Relaxed structures: VMo

In VMo, a fraction x of the Mo atoms was replaced by Mn. Every composition used one cell of 8 atoms with 4 of these sites, and the atoms and the lattice relaxed.

VMo (Pm-3m), relaxed in PBEsol (VASP):
{"group": "Pm-3m", "cell": {"a": 3.037}, "sites": [["Mo", "1b", 0.5, 0.5, 0.5], ["V", "1a", 0, 0, 0]]}

V4MnMo3 (Im-3m), relaxed in PBEsol (VASP):
{"group": "Im-3m", "cell": {"a": 5.987}, "sites": [["Mn", "2a", 0, 0, 0], ["Mo", "6b", 0, 0, 0.5], ["V", "8c", 0.25, 0.25, 0.25]]}

V2MnMo (P4/mmm), relaxed in r2SCAN (VASP):
{"group": "P4/mmm", "cell": {"a": 4.191, "c": 2.976}, "sites": [["Mn", "1d", 0.5, 0.5, 0.5], ["Mo", "1b", 0, 0, 0.5], ["V", "2f", 0, 0.5, 0]]}

V2MnMo (P4/mmm), relaxed in PBEsol (VASP):
{"group": "P4/mmm", "cell": {"a": 4.162, "c": 2.955}, "sites": [["Mn", "1d", 0.5, 0.5, 0.5], ["Mo", "1b", 0, 0, 0.5], ["V", "2f", 0, 0.5, 0]]}

V4Mn3Mo (Im-3m), spin-polarized, relaxed in PBEsol (VASP):
{"group": "Im-3m", "cell": {"a": 5.791}, "sites": [["Mn", "6b", 0, 0, 0.5], ["Mo", "2a", 0, 0, 0], ["V", "8c", 0.25, 0.25, 0.25]]}

VMn (Pm-3m), relaxed in r2SCAN (VASP):
{"group": "Pm-3m", "cell": {"a": 2.856}, "sites": [["Mn", "1b", 0.5, 0.5, 0.5], ["V", "1a", 0, 0, 0]]}
